Relaxed structures: Pb4Sn2Sb2O13

In Pb4Sn2Sb2O13, every Sb atom was replaced by P, Ta or Bi. Each began in the structure of Pb4Sn2Sb2O13, and the atoms and the lattice relaxed within its symmetry.

Pb4Sn2P2O13 (Imm2), held on the lattice of Pb4Sn2Sb2O13, relaxed in PBEsol (Quantum ESPRESSO):
{"group": "Imm2", "cell": {"a": 7.476, "b": 7.539, "c": 10.618}, "sites": [["O", "2a", 0, 0, 0.32], ["O", "2a", 0, 0, 0.6033], ["O", "2a", 0, 0, 0.9242], ["O", "2b", 0, 0.5, 0.2035], ["O", "2b", 0, 0.5, 0.5932], ["O", "8e", 0.1674, 0.3047, 0.3672], ["O", "8e", 0.1688, 0.2157, 0.1475], ["P", "4d", 0, 0.2821, 0.2512], ["Pb", "4c", 0.234, 0, 0.4572], ["Pb", "4d", 0, 0.2359, 0.742], ["Sn", "4c", 0.2458, 0, 0.0106]]}
